Relaxed structures: MnFe3PdNi

In MnFe3PdNi, every Pd atom was replaced by Co or Pt. Each began in the structure of MnFe3PdNi, and the atoms and the lattice relaxed within its symmetry.

MnFe3CoNi (Pm), held on the lattice of MnFe3PdNi, spin-polarized, relaxed in PBEsol (VASP):
{"group": "Pm", "cell": {"a": 4.153, "b": 2.739, "c": 6.214, "beta": 100.75}, "sites": [["Co", "1b", 0.5013, 0.5, 0.9991], ["Fe", "1a", 0.3134, 0, 0.6712], ["Fe", "1a", 0.6862, 0, 0.3297], ["Fe", "1b", 0.81, 0.5, 0.6647], ["Mn", "1b", 0.1884, 0.5, 0.3352], ["Ni", "1a", 0.0007, 0, 0.0001]]}
